Trigonal FeCoCd from first principles

This crystal was modelled from FeCoAl (P3m1) by replacing Al by In, then replacing In by Cd.

PBEsol: plane-wave DFT (VASP), gave the structure
PET-OMat-S: machine-learned potential, relaxed for itself
r2SCAN: meta-GGA DFT (GPAW), at the PBEsol geometry

Computing times, on virtual CPUs of a shared Intel Xeon server
Method | k-points | One run
PBEsol (VASP) | 11×11×7 | not given
r2SCAN (GPAW) | 11×11×7 | 12 min on 8 CPUs
PET-OMat-S | n/a | under 1 s on 1 CPU
One run is the wall time to compute the 6-atom cell from scratch, at fixed geometry with those k-points, plus any analysis of its bands, orbitals and charges, which differs between methods.

A machine-learned potential finds that this structure, once disturbed, distorts and gains at least 82 meV per atom. The density of states is a broadened average over interpolated bands, and can be 20% or more from the value at the Fermi level itself. The spins were started parallel, and another order may lie lower.

data_FeCoCd
_symmetry_space_group_name_H-M 'P3m1'
_symmetry_Int_Tables_number 156
_cell_length_a 4.215
_cell_length_b 4.215
_cell_length_c 5.262
_cell_angle_alpha 90
_cell_angle_beta 90
_cell_angle_gamma 120
loop_
_atom_site_label
_atom_site_fract_x
_atom_site_fract_y
_atom_site_fract_z
Cd1 0.3333 0.6667 0.6683
Cd2 0.6667 0.3333 0.3375
Fe1 0 0 0.9873
Fe2 0.3333 0.6667 0.1542
Co1 0 0 0.4783
Co2 0.6667 0.3333 0.8567

At 0 K, PET-OMat-S finds almost no stiffness against one strain. In PBEsol it is unstable against its elements.

Method | Formation energy (eV/atom) | Spin moment per atom (μB) | Volume per atom (Å³) | Density of states at E_F (states/eV per atom)
PBEsol | 0.363 | 1.28 | 13.49 | 1.10
PET-OMat-S | 0.359 | n/a | 14.22 | n/a
r2SCAN | n/a | 1.48 | n/a | 0.85

It has no band gap in PBEsol, and the states at the Fermi level are mainly Co d and Fe d.